Relaxed structures: TiSn3S4Te4

Biaxial strain was applied to TiSn3S4Te4 in the (0001) plane. Positive strain is tensile. Indices refer to the conventional cell of the ordered crystal (R3m). The atoms and the rest of the lattice relaxed, so that the only stress is the imposed one.

TiSn3S4Te4 (R3m), -0.8% biaxial strain in the (0001) plane, relaxed in PBEsol (VASP):
{"group": "R3m", "cell": {"a": 7.756, "c": 18.906}, "sites": [["S", "3a", 0, 0, 0.3851], ["S", "9b", 0.1795, 0.359, 0.2114], ["Sn", "9b", 0.0165, 0.5082, 0.1282], ["Te", "3a", 0, 0, 0.9144], ["Te", "9b", 0.1688, 0.3375, 0.6929], ["Ti", "3a", 0, 0, 0.6029]]}

TiSn3S4Te4 (R3m), -1.6% biaxial strain in the (0001) plane, relaxed in PBEsol (VASP):
{"group": "R3m", "cell": {"a": 7.694, "c": 19.036}, "sites": [["S", "3a", 0, 0, 0.6141], ["S", "9b", 0.0233, 0.5116, 0.122], ["Sn", "9b", 0.1741, 0.3481, 0.2048], ["Te", "3a", 0, 0, 0.0861], ["Te", "9b", 0.0046, 0.5023, 0.6407], ["Ti", "3a", 0, 0, 0.3974]]}

TiSn3S4Te4 (R3m), -2.4% biaxial strain in the (0001) plane, relaxed in PBEsol (VASP):
{"group": "R3m", "cell": {"a": 7.631, "c": 19.019}, "sites": [["S", "3a", 0, 0, 0.6144], ["S", "9b", 0.0209, 0.5104, 0.1212], ["Sn", "9b", 0.1731, 0.3461, 0.2047], ["Te", "3a", 0, 0, 0.0945], ["Te", "9b", 0.0084, 0.5042, 0.6389], ["Ti", "3a", 0, 0, 0.3966]]}

TiSn3S4Te4 (R3m), -2.4% biaxial strain in the (0001) plane, other dimensions held, relaxed in PBEsol (VASP):
{"group": "R3m", "cell": {"a": 7.631, "c": 18.776}, "sites": [["S", "3a", 0, 0, 0.6161], ["S", "9b", 0.0202, 0.5101, 0.1207], ["Sn", "9b", 0.1734, 0.3468, 0.2051], ["Te", "3a", 0, 0, 0.0966], ["Te", "9b", 0.0103, 0.5051, 0.6381], ["Ti", "3a", 0, 0, 0.3959]]}
